Relaxed structures from a DFT study of Er on Mg's site in MgO (Fm-3m)

They can include metastable forms and reference structures, such as a clean host or a free molecule. Learned potentials proposed many of the starting structures, and made any amorphous part.

A periodic cell (ErMg38O39, charge +1), relaxed in r2SCAN:
78
Lattice="-6.306 4.204 6.306 -6.306 -6.306 4.204 6.306 4.204 6.306" pbc="T T T"
O -2.096 -2.096 2.092
Mg -2.151 0 2.147
O 0.001 0 2.167
Mg -4.153 -4.157 4.198
O -4.198 -2.095 4.196
Mg -2.098 -2.098 4.203
Mg -4.206 -0.005 4.206
O -2.106 0.001 4.208
Mg 0.001 0.004 4.226
O -4.208 2.106 4.206
Mg -2.096 2.101 4.204
O 0.001 2.107 4.205
Mg 2.098 2.101 4.204
Mg -6.305 -4.156 6.349
O -4.208 -4.212 6.295
O -6.305 -2.098 6.301
Mg -4.206 -2.101 6.295
O -2.106 -2.108 6.293
Mg -6.305 -0.027 6.307
O -4.198 -0.011 6.305
Mg -2.097 -0.008 6.299
O 0.001 -0.002 6.297
O -6.305 2.032 6.302
Mg -4.153 2.051 6.303
O -2.092 2.095 6.304
Mg 0.001 2.105 6.295
O 2.094 2.095 6.304
O 4.135 4.201 6.301
O -8.398 -2.106 8.398
Mg -6.305 -2.097 8.409
O -4.212 -2.107 8.398
Mg -2.152 -2.106 8.355
Mg -8.402 -0.005 8.404
O -6.305 -0.008 8.41
Mg -4.207 -0.006 8.405
O -2.096 -0.009 8.41
Mg 0.002 0.046 8.355
O -4.208 2.107 8.398
Mg -2.097 2.104 8.403
O 0.001 2.106 8.397
Mg 2.098 2.104 8.402
O -2.092 4.204 8.409
Mg 0.001 4.196 8.398
O 2.094 4.205 8.409
Mg -6.305 2.053 8.452
Mg -4.153 4.204 8.453
O -10.439 -2.104 10.505
Mg -8.378 -2.104 10.506
O -6.305 -2.104 10.505
Mg -4.232 -2.104 10.506
O -8.398 0.004 10.503
Mg -6.305 -0.008 10.512
O -4.212 0.004 10.503
Mg -2.151 0.047 10.504
O 0.001 0.067 10.505
O -6.305 2.1 10.51
Mg -4.206 2.106 10.509
O -2.106 2.108 10.502
Mg 0.001 2.126 10.5
O -4.198 4.206 10.514
Mg -2.098 4.199 10.512
O 0.001 4.197 10.505
O -2.096 6.31 10.512
Mg 0.001 6.255 10.457
Mg -8.402 -0.003 12.603
O -6.305 -0.008 12.601
Mg -4.208 -0.003 12.604
O -2.096 -0.008 12.601
Mg -6.305 2.094 12.582
O -4.198 2.097 12.599
Mg -2.098 2.104 12.601
Mg -4.206 4.196 12.604
O -2.106 4.194 12.611
Mg -2.152 6.255 12.609
O -6.305 2.098 14.64
Mg -4.152 2.099 14.66
O -4.207 4.195 14.716
Er -6.305 2.101 16.813

A periodic cell (ErMg79O80, charge +1), relaxed in r2SCAN:
160
Lattice="-4.204 8.408 8.408 -8.408 8.408 -4.204 -4.204 -8.408 8.408" pbc="T T T"
O -4.204 4.204 -2.102
O -6.312 6.311 -2.107
Mg -8.409 6.25 -2.046
O -8.409 8.408 -2.027
Er 0 0 0.001
O -4.215 2.108 -0.001
Mg -2.158 2.159 0
Mg -8.408 4.193 0.012
O -6.309 4.206 0
Mg -4.215 4.215 0
O -8.41 6.3 0.011
Mg -6.304 6.302 0.012
Mg -8.411 8.408 0.034
Mg -6.306 0 2.102
O -4.214 0 2.106
O -10.515 2.097 2.108
Mg -8.396 2.106 2.1
O -6.306 2.103 2.102
Mg -4.216 2.106 2.104
O -2.097 2.097 2.096
Mg -10.506 4.216 2.1
O -8.409 4.202 2.105
Mg -6.306 4.204 2.102
O -4.203 4.202 2.099
O -10.51 6.308 2.104
Mg -8.409 6.304 2.106
O -6.306 6.305 2.102
Mg -10.515 8.408 2.107
O -8.41 8.408 2.104
Mg -6.306 8.408 2.102
O -10.51 10.508 2.104
Mg -8.409 10.512 2.106
Mg -10.506 12.6 2.1
Mg -2.158 0 2.158
O -2.102 -4.204 4.204
Mg -6.302 -2.104 4.205
O -4.203 -2.1 4.201
Mg -2.107 -2.105 4.215
O -10.435 0 4.205
Mg -8.374 0 4.207
O -6.304 0 4.206
Mg -4.216 0 4.215
O -2.11 0 4.214
O -8.397 2.108 4.206
Mg -6.302 2.104 4.205
O -4.203 2.1 4.201
Mg -2.107 2.105 4.215
Mg -10.455 2.158 4.205
O -10.504 4.215 4.205
Mg -8.396 4.215 4.204
O -6.303 4.206 4.205
Mg -4.204 4.193 4.193
O -2.102 4.204 4.204
Mg -10.509 6.312 4.204
O -8.405 6.308 4.205
Mg -6.308 6.302 4.192
O -4.202 6.3 4.193
O -10.512 8.408 4.203
Mg -8.419 8.408 4.192
O -6.31 8.408 4.194
Mg -10.509 10.504 4.204
O -8.405 10.508 4.205
O -10.503 12.601 4.205
Mg -6.308 -4.192 6.302
O -4.203 -4.193 6.3
Mg -8.397 -2.105 6.311
O -6.304 -2.1 6.306
Mg -4.204 -2.096 6.305
O -8.398 0 6.314
Mg -6.301 0 6.312
O -4.205 0 6.308
O -10.516 2.097 6.301
Mg -8.397 2.105 6.311
O -6.304 2.1 6.306
Mg -4.204 2.096 6.305
O -12.613 4.215 6.313
Mg -10.508 4.216 6.31
O -8.408 4.204 6.306
Mg -6.308 4.193 6.302
O -4.203 4.193 6.3
Mg -4.203 6.25 6.251
Mg -12.612 6.312 6.307
O -10.512 6.308 6.306
Mg -8.419 6.303 6.301
O -6.3 6.311 6.311
O -12.611 8.408 6.305
Mg -10.515 8.408 6.301
O -8.418 8.408 6.299
Mg -6.361 8.408 6.25
Mg -12.612 10.504 6.307
O -10.512 10.508 6.306
Mg -8.419 10.513 6.301
O -12.613 12.601 6.313
Mg -10.507 12.6 6.31
Mg -10.455 0 6.362
Mg -12.613 2.158 6.362
O -4.204 -6.23 8.408
O -6.313 -4.193 8.407
Mg -4.204 -4.167 8.408
O -8.411 -2.1 8.407
Mg -6.307 -2.096 8.409
O -4.204 -2.097 8.408
O -10.506 0 8.418
Mg -8.397 0 8.42
O -6.304 0 8.41
Mg -4.204 0 8.408
O -12.614 2.109 8.419
Mg -10.508 2.106 8.42
O -8.411 2.1 8.407
Mg -6.307 2.096 8.409
O -4.204 2.097 8.408
Mg -12.612 4.215 8.42
O -10.513 4.202 8.408
Mg -8.419 4.193 8.408
O -6.312 4.193 8.407
Mg -4.204 4.167 8.408
Mg -6.361 6.25 8.408
O -4.204 6.23 8.408
O -12.613 6.308 8.411
Mg -10.514 6.304 8.408
O -8.419 6.3 8.407
O -14.706 8.408 8.398
Mg -12.6 8.408 8.397
O -10.512 8.408 8.406
Mg -8.442 8.408 8.405
O -6.381 8.408 8.408
O -12.613 10.508 8.411
Mg -10.514 10.512 8.408
Mg -6.31 -4.192 10.513
Mg -8.407 -2.104 10.506
O -6.306 -2.1 10.508
O -8.406 0 10.509
Mg -6.301 0 10.505
O -10.51 2.103 10.51
Mg -8.407 2.104 10.506
O -6.306 2.1 10.508
O -12.613 4.206 10.513
Mg -10.51 4.204 10.51
O -8.407 4.206 10.507
Mg -6.31 4.192 10.513
O -14.719 6.311 10.516
Mg -12.6 6.302 10.508
O -10.51 6.305 10.51
Mg -8.42 6.302 10.512
O -6.301 6.311 10.504
Mg -14.658 8.408 10.455
O -12.602 8.408 10.506
Mg -6.301 -2.105 12.601
Mg -8.405 0 12.578
Mg -10.512 2.106 12.6
O -8.406 2.108 12.601
Mg -6.301 2.105 12.601
Mg -12.6 4.193 12.612
O -10.507 4.202 12.613
Mg -8.408 4.215 12.601
Mg -14.658 6.25 12.613
O -12.601 6.299 12.614
O -8.407 0 14.64
O -10.504 2.097 14.719
Mg -8.407 2.159 14.659

A periodic cell (ErMg38O39, charge +1), relaxed in HSE06:
78
Lattice="-6.306 4.204 6.306 -6.306 -6.306 4.204 6.306 4.204 6.306" pbc="T T T"
O -2.096 -2.097 2.092
Mg -2.158 0 2.153
O 0.001 0.002 2.181
Mg -4.146 -4.151 4.197
O -4.196 -2.094 4.195
Mg -2.097 -2.096 4.203
Mg -4.207 -0.005 4.208
O -2.108 0.003 4.21
Mg 0.001 0.006 4.226
O -4.208 2.106 4.207
Mg -2.096 2.102 4.204
O 0.001 2.11 4.207
Mg 2.098 2.102 4.204
O -4.208 -4.212 6.294
O -6.305 -2.094 6.302
Mg -4.207 -2.101 6.293
O -2.108 -2.109 6.292
Mg -6.305 -0.028 6.31
O -4.196 -0.012 6.306
Mg -2.097 -0.01 6.298
O 0.001 -0.001 6.292
O -6.305 2.017 6.305
Mg -4.146 2.045 6.304
O -2.089 2.092 6.304
Mg 0.001 2.105 6.294
O 2.092 2.092 6.304
Mg -6.305 -4.148 6.354
Mg -2.158 -2.106 8.348
Mg 0.001 0.051 8.346
O -8.395 -2.106 8.395
Mg -6.305 -2.096 8.408
O -4.215 -2.106 8.395
Mg -8.402 -0.007 8.405
O -6.305 -0.009 8.414
Mg -4.208 -0.006 8.405
O -2.096 -0.009 8.409
O -4.208 2.107 8.398
Mg -2.096 2.105 8.402
O 0.001 2.107 8.393
Mg 2.098 2.105 8.402
O -2.09 4.205 8.412
Mg 0.001 4.194 8.399
O 2.091 4.205 8.412
Mg -6.305 2.047 8.461
Mg -4.146 4.205 8.459
O -10.423 -2.104 10.505
Mg -8.375 -2.104 10.506
O -6.305 -2.104 10.506
Mg -4.235 -2.104 10.506
O -2.187 -2.104 10.505
O -8.396 0.007 10.503
Mg -6.305 -0.007 10.513
O -4.215 0.006 10.503
Mg -2.158 0.053 10.503
O 0.001 0.081 10.502
O -6.305 2.099 10.515
Mg -4.207 2.108 10.509
O -2.108 2.11 10.501
Mg 0.001 2.126 10.498
O -4.196 4.207 10.516
Mg -2.097 4.199 10.514
O 0.001 4.192 10.505
Mg 0.001 6.246 10.453
O -2.096 6.31 10.513
Mg -8.402 -0.003 12.603
O -6.305 -0.012 12.6
Mg -4.208 -0.004 12.603
O -2.096 -0.008 12.6
Mg -6.305 2.092 12.581
O -4.196 2.095 12.598
Mg -2.097 2.103 12.599
Mg -4.207 4.194 12.604
O -2.108 4.192 12.612
Mg -2.158 6.249 12.61
O -6.305 2.096 14.627
Mg -4.146 2.098 14.654
O -4.208 4.195 14.715
Er -6.305 2.1 16.812

A periodic cell (ErMg38O39, net moment 1 μB), relaxed in HSE06:
78
Lattice="-6.306 4.204 6.306 -6.306 -6.306 4.204 6.306 4.204 6.306" pbc="T T T"
O -2.099 -2.094 2.094
Mg -2.133 0.019 2.126
O 0.088 -0.084 2.237
Mg -4.14 -4.146 4.191
O -4.181 -2.073 4.192
Mg -2.095 -2.089 4.197
Mg -4.197 0.004 4.202
O -2.098 0.008 4.207
Mg 0.014 -0.006 4.231
O -4.215 2.108 4.215
Mg -2.101 2.107 4.21
O -0.001 2.104 4.201
Mg 2.097 2.097 4.196
O 4.06 4.119 6.216
Mg -6.324 -4.177 6.326
O -4.21 -4.21 6.296
O -6.31 -2.098 6.293
Mg -4.212 -2.105 6.288
O -2.116 -2.107 6.283
Mg -6.306 -0.029 6.311
O -4.2 -0.009 6.303
Mg -2.104 -0.005 6.299
O -0.003 0.005 6.284
O -6.341 1.994 6.34
Mg -4.174 2.071 6.305
O -2.094 2.096 6.302
Mg -0.002 2.104 6.291
O 2.075 2.076 6.299
Mg 2.065 4.19 6.288
Mg -2.159 -2.113 8.345
Mg 0.008 0.054 8.342
O -8.396 -2.099 8.409
Mg -6.308 -2.106 8.397
O -4.231 -2.108 8.375
Mg -8.4 -0.006 8.404
O -6.302 -0.021 8.419
Mg -4.2 -0.01 8.405
O -2.097 -0.006 8.409
O -4.19 2.085 8.399
Mg -2.095 2.096 8.404
O 0.001 2.126 8.377
Mg 2.103 2.11 8.398
O -2.079 4.2 8.416
Mg 0.003 4.202 8.402
O 2.094 4.209 8.404
Mg -6.298 2.042 8.462
Mg -4.141 4.194 8.462
O 0.089 0.136 10.418
O -10.403 -2.07 10.541
Mg -8.377 -2.099 10.511
O -6.307 -2.104 10.502
Er -0.033 -2.082 10.529
O -8.385 0.014 10.504
Mg -6.301 -0.009 10.513
O -4.21 -0.004 10.506
Mg -2.13 0.024 10.522
O -6.301 2.079 10.53
Mg -4.197 2.097 10.509
O -2.099 2.104 10.505
Mg 0.012 2.134 10.487
O -4.177 4.2 10.531
Mg -2.091 4.196 10.512
O 0.007 4.197 10.507
O -2.095 6.291 10.492
Mg 0.001 6.274 10.482
Mg -8.403 -0.005 12.602
O -6.305 -0.012 12.605
Mg -4.214 0.003 12.609
O -2.137 0.03 12.641
Mg -6.311 2.095 12.585
O -4.208 2.1 12.601
Mg -2.107 2.104 12.609
Mg -4.203 4.19 12.607
O -2.107 4.182 12.611
Mg -2.16 6.247 12.601
O -6.337 2.13 14.605
Mg -4.171 2.098 14.682
O -4.189 4.198 14.7

A periodic cell (ErMg38O39, charge +1), relaxed in DD-RSH-CAM:
78
Lattice="-6.306 4.204 6.306 -6.306 -6.306 4.204 6.306 4.204 6.306" pbc="T T T"
O -2.097 -2.096 2.093
Mg -2.164 0.001 2.158
O 0.001 0.004 2.184
Mg -4.14 -4.145 4.196
O -4.194 -2.094 4.194
Mg -2.096 -2.095 4.205
Mg -4.207 -0.007 4.209
O -2.109 0.003 4.21
Mg 0.001 0.008 4.222
O -4.207 2.104 4.207
Mg -2.095 2.102 4.204
O 0.001 2.114 4.206
Mg 2.097 2.102 4.205
O -4.207 -4.21 6.294
O -6.305 -2.088 6.303
Mg -4.207 -2.099 6.292
O -2.109 -2.109 6.291
Mg -6.305 -0.024 6.311
O -4.195 -0.012 6.307
Mg -2.096 -0.011 6.296
O 0.001 0 6.287
O -6.305 2.015 6.306
Mg -4.14 2.039 6.305
O -2.088 2.09 6.304
Mg 0.001 2.106 6.291
O 2.091 2.09 6.304
Mg -6.305 -4.14 6.359
Mg -2.164 -2.107 8.343
Mg 0.001 0.056 8.338
O -8.394 -2.106 8.393
Mg -6.305 -2.093 8.409
O -4.216 -2.106 8.393
Mg -8.401 -0.007 8.405
O -6.305 -0.008 8.417
Mg -4.209 -0.007 8.406
O -2.096 -0.009 8.408
O -4.207 2.108 8.399
Mg -2.095 2.105 8.402
O 0.001 2.107 8.39
Mg 2.097 2.105 8.402
O -2.089 4.204 8.414
Mg 0.001 4.191 8.398
O 2.09 4.204 8.414
Mg -6.305 2.043 8.469
Mg -4.14 4.205 8.464
Mg 0.001 6.238 10.448
O -10.42 -2.104 10.505
Mg -8.377 -2.104 10.506
O -6.305 -2.104 10.506
Mg -4.233 -2.104 10.506
O -2.19 -2.104 10.505
O -8.395 0.008 10.503
Mg -6.305 -0.008 10.516
O -4.216 0.008 10.503
Mg -2.164 0.059 10.502
O 0.001 0.084 10.501
O -6.305 2.098 10.52
Mg -4.207 2.109 10.511
O -2.109 2.111 10.5
Mg 0.001 2.122 10.496
O -4.195 4.208 10.516
Mg -2.096 4.197 10.515
O 0.001 4.187 10.504
O -2.097 6.308 10.513
Mg -8.401 -0.004 12.603
O -6.305 -0.015 12.601
Mg -4.209 -0.004 12.603
O -2.097 -0.006 12.6
Mg -6.305 2.091 12.585
O -4.195 2.095 12.597
Mg -2.096 2.105 12.598
Mg -4.208 4.193 12.602
O -2.109 4.192 12.613
Mg -2.164 6.243 12.611
Er 0.001 8.406 12.608
O -6.305 2.095 14.624
Mg -4.14 2.097 14.649
O -4.207 4.195 14.714

A periodic cell (ErMg38O39, net moment 1 μB), relaxed in DD-RSH-CAM:
78
Lattice="-6.306 4.204 6.306 -6.306 -6.306 4.204 6.306 4.204 6.306" pbc="T T T"
O -2.098 -2.093 2.098
Mg -2.131 0.034 2.128
O 0.122 -0.119 2.256
Mg -4.143 -4.147 4.184
O -4.17 -2.07 4.192
Mg -2.092 -2.089 4.2
Mg -4.198 0.002 4.203
O -2.101 0.01 4.204
Mg 0.018 -0.012 4.228
O -4.227 2.11 4.226
Mg -2.107 2.113 4.215
O -0.004 2.107 4.198
Mg 2.094 2.094 4.192
O 4.044 4.086 6.183
Mg -6.337 -4.174 6.331
O -4.211 -4.208 6.296
O -6.312 -2.098 6.297
Mg -4.215 -2.103 6.286
O -2.118 -2.107 6.288
Mg -6.304 -0.019 6.308
O -4.195 -0.006 6.302
Mg -2.1 -0.006 6.296
O -0.004 0.007 6.287
O -6.33 2.002 6.327
Mg -4.172 2.065 6.313
O -2.098 2.093 6.301
Mg -0.002 2.106 6.286
O 2.074 2.072 6.294
Mg 2.071 4.187 6.284
Mg -2.159 -2.121 8.345
Mg 0.016 0.054 8.345
O -8.401 -2.09 8.413
Mg -6.31 -2.099 8.4
O -4.234 -2.109 8.367
Mg -8.399 0 8.404
O -6.302 -0.014 8.421
Mg -4.197 -0.014 8.407
O -2.097 -0.009 8.405
O -4.176 2.072 8.405
Mg -2.09 2.091 8.404
O 0.005 2.128 8.367
Mg 2.108 2.111 8.395
O -2.083 4.195 8.412
Mg 0.005 4.197 8.394
O 2.101 4.211 8.406
Mg -6.292 2.043 8.46
Mg -4.142 4.188 8.461
O 0.122 0.157 10.388
O -10.417 -2.082 10.532
Mg -8.392 -2.1 10.51
O -6.308 -2.102 10.5
O -8.391 0.013 10.507
Mg -6.302 -0.011 10.518
O -4.205 -0.004 10.509
Mg -2.133 0.026 10.533
O -6.301 2.069 10.536
Mg -4.199 2.095 10.514
O -2.1 2.098 10.507
Mg 0.018 2.13 10.484
O -4.168 4.195 10.532
Mg -2.09 4.189 10.509
O 0.008 4.196 10.498
O -2.099 6.277 10.479
Mg -0.008 6.269 10.477
Er -0.056 -2.054 10.556
Mg -8.406 -0.008 12.601
O -6.306 -0.017 12.609
Mg -4.22 0.008 12.615
Mg -6.312 2.095 12.596
O -4.211 2.108 12.606
Mg -2.109 2.115 12.613
Mg -4.203 4.194 12.602
O -2.105 4.189 12.609
Mg -2.158 6.249 12.596
O -2.173 0.066 12.677
O -6.329 2.121 14.615
Mg -4.169 2.105 14.68
O -4.176 4.201 14.687
